Relaxed structures: TiMoC

One point defect at a time was put into TiMoC: C vacancy; Ti interstitial. The perfect cell has 27 atoms. Its lattice was held, and the atoms relaxed.

A neutral C vacancy in TiMoC (P3m1), 27-atom cell, relaxed in PBEsol (Quantum ESPRESSO):
{"group": "R3m", "cell": {"a": 8.955, "c": 14.321}, "sites": [["C", "3a", 0, 0, 0.3351], ["C", "3a", 0, 0, 0.6644], ["C", "18c", 0.0009, 0.3316, 0.9996], ["Mo", "9b", 0.1063, 0.5531, 0.2487], ["Mo", "9b", 0.1097, 0.2193, 0.9148], ["Mo", "9b", 0.1102, 0.2204, 0.2501], ["Ti", "9b", 0.2173, 0.4346, 0.7562], ["Ti", "9b", 0.2214, 0.1107, 0.7478], ["Ti", "9b", 0.2215, 0.443, 0.0834]]}

A neutral Ti interstitial in TiMoC (P3m1), 27-atom cell, relaxed in PBEsol (Quantum ESPRESSO):
{"group": "R3m", "cell": {"a": 8.955, "c": 14.321}, "sites": [["C", "3a", 0, 0, 0.0005], ["C", "3a", 0, 0, 0.3423], ["C", "3a", 0, 0, 0.6568], ["C", "18c", 0.0002, 0.3327, 0.3343], ["Mo", "9b", 0.0828, 0.5414, 0.253], ["Mo", "9b", 0.1086, 0.2173, 0.252], ["Mo", "9b", 0.1103, 0.2206, 0.9139], ["Ti", "3a", 0, 0, 0.4983], ["Ti", "9b", 0.2088, 0.4176, 0.0797], ["Ti", "9b", 0.2186, 0.1093, 0.7473], ["Ti", "9b", 0.22, 0.11, 0.086]]}
